Crystal record: BaPdAu2 (R-3m)

This crystal was built from BaPdAg2 (R-3m) by replacing Ag by Au.

Method
The geometry is from r2SCAN (500 eV cutoff) under symmetry constraints. Values from the hybrid HSE06 follow a separate relaxation.

Computing times, on virtual CPUs of a shared AMD EPYC server
Method | k-points | One run
r2SCAN | 10×10×10 | 71 s on 1 CPU
r2SCAN+SOC | 10×10×10 | 92 s on 2 CPUs
HSE06 | 8×8×8 | 54 s on 6 CPUs
One run is the wall time to compute the 4-atom cell from scratch, at fixed geometry with those k-points, plus any analysis of its bands, orbitals and charges, which differs between methods.

The plasma energy is the unscreened one, from the bands' slopes on the Fermi surface, which was sampled on a fine grid of its own, and not on the k-mesh. It is not the plasmon's energy, which is shifted by transitions between bands. Among metals that have been measured, Drude fits to optical data mostly come within 10% of such values for simple and noble metals. They are up to about 40% lower for transition metals and their compounds, and lower still for strongly correlated ones. The mean over directions is a root mean square, and can be far from the value in any one direction: here the values in the basal plane and along c differ by a factor of up to 2.3. Spin-orbit coupling can matter with Au: in tests on metals with 5d elements, it lowered the plasma energy by 5% typically and 17% at most. The resistivity is only the part that phonons cause in a perfect, ordered crystal, by the Boltzmann equation with harmonic phonons and no thermal expansion. In tests, half of 74 compounds measured 1.1 to 2 times r2SCAN's value, or 1.2 to 2.1 times PBEsol's, in part from their defects. A quarter measured more, carbides often several times as much, and a few about a third less than was computed. Spin-orbit coupling is left out, and can matter with Au: in tests with Ta, W, Re, Ir and Pt, leaving it out put the resistivity 4 to 36% low. The mean over directions is the inverse of the mean conductivity, and is near a polycrystal's value. HSE06 tends to make a metal's bands too wide and its moments too large, so a GGA is often nearer to measurement.

Structure
The crystal is trigonal (R-3m). Its primitive cell in POSCAR format:
BaPdAu2
1.0
-4.6723 0 0
2.3361 -4.0463 0
2.3361 1.3488 5.4167
Pd Au Ba
1 2 1
Direct
0 0.5 0.5
0.3952 0.1976 0.5927
0.6048 0.8024 0.4073
0 0 0

Properties
Property | Method and value
Formation energy (eV/atom) | r2SCAN gives −0.580, HSE06 gives −0.564
Volume per atom (Å³) | r2SCAN gives 25.60, HSE06 gives 26.00
Resistivity from phonons at 300 K (mean over directions), in μΩ cm | r2SCAN gives 25.5
Drude plasma energy (mean over directions), in eV | r2SCAN gives 5.18

It has no band gap in r2SCAN. It has none in HSE06 either. PBEsol in a DFT program disagrees on the resistivity from phonons at 300 K (mean over directions), giving 17.3 μΩ cm.

Stability
At 0 K, r2SCAN finds no imaginary vibration in a supercell of 256 atoms.